Relaxed structures: BN

Hydrostatic pressure was applied to BN. The atoms and the lattice relaxed at each pressure.

BN (P-6m2), at 1.5 GPa, relaxed in rev-vdW-DF2 (Quantum ESPRESSO):
{"group": "P-6m2", "cell": {"a": 2.509, "c": 6.295}, "sites": [["B", "1a", 0, 0, 0], ["B", "1d", "1/3", "2/3", 0.5], ["N", "1c", "1/3", "2/3", 0], ["N", "1f", "2/3", "1/3", 0.5]]}

BN (P-6m2), at 1.5 GPa, relaxed in LDA (GPAW):
{"group": "P-6m2", "cell": {"a": 2.485, "c": 6.131}, "sites": [["B", "1a", 0, 0, 0], ["B", "1d", "1/3", "2/3", 0.5], ["N", "1c", "1/3", "2/3", 0], ["N", "1f", "2/3", "1/3", 0.5]]}

BN (P-6m2), at 3 GPa, relaxed in rev-vdW-DF2 (Quantum ESPRESSO):
{"group": "P-6m2", "cell": {"a": 2.506, "c": 6.134}, "sites": [["B", "1a", 0, 0, 0], ["B", "1d", "1/3", "2/3", 0.5], ["N", "1c", "1/3", "2/3", 0], ["N", "1f", "2/3", "1/3", 0.5]]}

BN (P-6m2), at 3 GPa, relaxed in LDA (GPAW):
{"group": "P-6m2", "cell": {"a": 2.482, "c": 5.983}, "sites": [["B", "1a", 0, 0, 0], ["B", "1d", "1/3", "2/3", 0.5], ["N", "1c", "1/3", "2/3", 0], ["N", "1f", "2/3", "1/3", 0.5]]}

BN (P-6m2), at 6 GPa, relaxed in rev-vdW-DF2 (Quantum ESPRESSO):
{"group": "P-6m2", "cell": {"a": 2.5, "c": 5.904}, "sites": [["B", "1a", 0, 0, 0], ["B", "1d", "1/3", "2/3", 0.5], ["N", "1c", "1/3", "2/3", 0], ["N", "1f", "2/3", "1/3", 0.5]]}

BN (P-6m2), at 6 GPa, relaxed in LDA (GPAW):
{"group": "P-6m2", "cell": {"a": 2.477, "c": 5.771}, "sites": [["B", "1a", 0, 0, 0], ["B", "1d", "1/3", "2/3", 0.5], ["N", "1c", "1/3", "2/3", 0], ["N", "1f", "2/3", "1/3", 0.5]]}
